Relaxed structures: Ni5Cu7

One point defect at a time was put into Ni5Cu7: Ni vacancy (site 2 of 5); Ni vacancy (site 4 of 5). The perfect cell has 48 atoms. Its lattice was held, and the atoms relaxed.

Ni5Cu7 (Pmm2), spin-polarized, relaxed in r2SCAN:
{"group": "Pmm2", "cell": {"a": 2.487, "b": 4.094, "c": 12.978}, "sites": [["Cu", "1a", 0, 0, 0.5563], ["Cu", "1a", 0, 0, 0.8872], ["Cu", "1b", 0, 0.5, 0.4473], ["Cu", "1c", 0.5, 0, 0.0561], ["Cu", "1c", 0.5, 0, 0.3864], ["Cu", "1d", 0.5, 0.5, 0.2767], ["Cu", "1d", 0.5, 0.5, 0.9452], ["Ni", "1a", 0, 0, 0.2199], ["Ni", "1b", 0, 0.5, 0.1124], ["Ni", "1b", 0, 0.5, 0.7753], ["Ni", "1c", 0.5, 0, 0.7219], ["Ni", "1d", 0.5, 0.5, 0.6154]]}

Ni5Cu7 (Pmm2), spin-polarized, relaxed in PBEsol:
{"group": "Pmm2", "cell": {"a": 2.482, "b": 4.077, "c": 12.904}, "sites": [["Cu", "1a", 0, 0, 0.5572], ["Cu", "1a", 0, 0, 0.887], ["Cu", "1b", 0, 0.5, 0.4472], ["Cu", "1c", 0.5, 0, 0.0564], ["Cu", "1c", 0.5, 0, 0.387], ["Cu", "1d", 0.5, 0.5, 0.2764], ["Cu", "1d", 0.5, 0.5, 0.9444], ["Ni", "1a", 0, 0, 0.2207], ["Ni", "1b", 0, 0.5, 0.1116], ["Ni", "1b", 0, 0.5, 0.775], ["Ni", "1c", 0.5, 0, 0.7227], ["Ni", "1d", 0.5, 0.5, 0.6145]]}

A neutral Ni vacancy (site 2 of 5) in Ni5Cu7 (Pmm2), 48-atom cell, spin-polarized, relaxed in r2SCAN:
{"group": "Fmm2", "cell": {"a": 8.189, "b": 9.948, "c": 25.957}, "sites": [["Cu", "4a", 0, 0, 0.0565], ["Cu", "4a", 0, 0, 0.2222], ["Cu", "4a", 0, 0, 0.5556], ["Cu", "4a", 0, 0, 0.7219], ["Cu", "8b", 0.25, 0.25, 0.2769], ["Cu", "8c", 0, 0.1228, 0.4696], ["Cu", "8c", 0, 0.124, 0.3077], ["Cu", "8c", 0, 0.1251, 0.8069], ["Cu", "8c", 0, 0.1256, 0.972], ["Cu", "8c", 0, 0.2498, 0.5561], ["Cu", "8c", 0, 0.25, 0.7221], ["Cu", "8d", 0.2497, 0, 0.277], ["Cu", "16e", 0.2464, 0.1242, 0.3623], ["Cu", "16e", 0.2493, 0.1252, 0.5272], ["Ni", "4a", 0, 0, 0.8896], ["Ni", "8b", 0.25, 0.25, 0.1123], ["Ni", "8b", 0.25, 0.25, 0.4435], ["Ni", "8c", 0, 0.1249, 0.6388], ["Ni", "8c", 0, 0.1249, 0.1392], ["Ni", "8c", 0, 0.2484, 0.8899], ["Ni", "8d", 0.2491, 0, 0.9442], ["Ni", "8d", 0.25, 0, 0.6122], ["Ni", "16e", 0.2498, 0.125, 0.6924]]}

A neutral Ni vacancy (site 2 of 5) in Ni5Cu7 (Pmm2), 48-atom cell, spin-polarized, relaxed in PBEsol:
{"group": "Fmm2", "cell": {"a": 8.155, "b": 9.929, "c": 25.808}, "sites": [["Cu", "4a", 0, 0, 0.0565], ["Cu", "4a", 0, 0, 0.2218], ["Cu", "4a", 0, 0, 0.5557], ["Cu", "4a", 0, 0, 0.7214], ["Cu", "8b", 0.25, 0.25, 0.2771], ["Cu", "8c", 0, 0.1227, 0.4693], ["Cu", "8c", 0, 0.1239, 0.3075], ["Cu", "8c", 0, 0.125, 0.8066], ["Cu", "8c", 0, 0.1255, 0.9717], ["Cu", "8c", 0, 0.2498, 0.5561], ["Cu", "8c", 0, 0.25, 0.2217], ["Cu", "8d", 0.2496, 0, 0.277], ["Cu", "16e", 0.2464, 0.1241, 0.3625], ["Cu", "16e", 0.2492, 0.1252, 0.5276], ["Ni", "4a", 0, 0, 0.8891], ["Ni", "8b", 0.25, 0.25, 0.1124], ["Ni", "8b", 0.25, 0.25, 0.444], ["Ni", "8c", 0, 0.1249, 0.6384], ["Ni", "8c", 0, 0.125, 0.1387], ["Ni", "8c", 0, 0.2486, 0.8894], ["Ni", "8d", 0.2492, 0, 0.9446], ["Ni", "8d", 0.25, 0, 0.6124], ["Ni", "16e", 0.2498, 0.125, 0.6929]]}

A neutral Ni vacancy (site 4 of 5) in Ni5Cu7 (Pmm2), 48-atom cell, spin-polarized, relaxed in r2SCAN:
{"group": "Fmm2", "cell": {"a": 8.189, "b": 9.948, "c": 25.957}, "sites": [["Cu", "4a", 0, 0, 0.0259], ["Cu", "4a", 0, 0, 0.5262], ["Cu", "8b", 0.25, 0.25, 0.307], ["Cu", "8b", 0.25, 0.25, 0.4712], ["Cu", "8c", 0, 0.1247, 0.7786], ["Cu", "8c", 0, 0.1249, 0.2777], ["Cu", "8c", 0, 0.125, 0.1115], ["Cu", "8c", 0, 0.1251, 0.6116], ["Cu", "8c", 0, 0.2492, 0.0256], ["Cu", "8d", 0.2463, 0, 0.8072], ["Cu", "8d", 0.2497, 0, 0.9714], ["Cu", "16e", 0.2495, 0.1249, 0.7225], ["Cu", "16e", 0.2497, 0.1251, 0.5568], ["Ni", "4a", 0, 0, 0.1938], ["Ni", "4a", 0, 0, 0.3621], ["Ni", "4a", 0, 0, 0.6943], ["Ni", "8b", 0.25, 0.25, 0.1403], ["Ni", "8c", 0, 0.1215, 0.9402], ["Ni", "8c", 0, 0.1252, 0.4422], ["Ni", "8c", 0, 0.2495, 0.3627], ["Ni", "8c", 0, 0.2498, 0.1939], ["Ni", "8d", 0.2499, 0, 0.6404], ["Ni", "16e", 0.2492, 0.1242, 0.8887]]}

A neutral Ni vacancy (site 4 of 5) in Ni5Cu7 (Pmm2), 48-atom cell, spin-polarized, relaxed in PBEsol:
{"group": "Fmm2", "cell": {"a": 8.155, "b": 9.929, "c": 25.808}, "sites": [["Cu", "4a", 0, 0, 0.0258], ["Cu", "4a", 0, 0, 0.5263], ["Cu", "8b", 0.25, 0.25, 0.307], ["Cu", "8b", 0.25, 0.25, 0.4709], ["Cu", "8c", 0, 0.1246, 0.7791], ["Cu", "8c", 0, 0.1249, 0.2779], ["Cu", "8c", 0, 0.1251, 0.6118], ["Cu", "8c", 0, 0.1251, 0.1116], ["Cu", "8c", 0, 0.2492, 0.0257], ["Cu", "8d", 0.2468, 0, 0.8073], ["Cu", "8d", 0.2496, 0, 0.9709], ["Cu", "16e", 0.2494, 0.1249, 0.7224], ["Cu", "16e", 0.2497, 0.125, 0.5565], ["Ni", "4a", 0, 0, 0.1941], ["Ni", "4a", 0, 0, 0.3623], ["Ni", "4a", 0, 0, 0.6948], ["Ni", "8b", 0.25, 0.25, 0.1399], ["Ni", "8c", 0, 0.1219, 0.9407], ["Ni", "8c", 0, 0.1252, 0.4427], ["Ni", "8c", 0, 0.2486, 0.3626], ["Ni", "8c", 0, 0.2498, 0.1944], ["Ni", "8d", 0.2499, 0, 0.64], ["Ni", "16e", 0.2481, 0.1244, 0.8884]]}
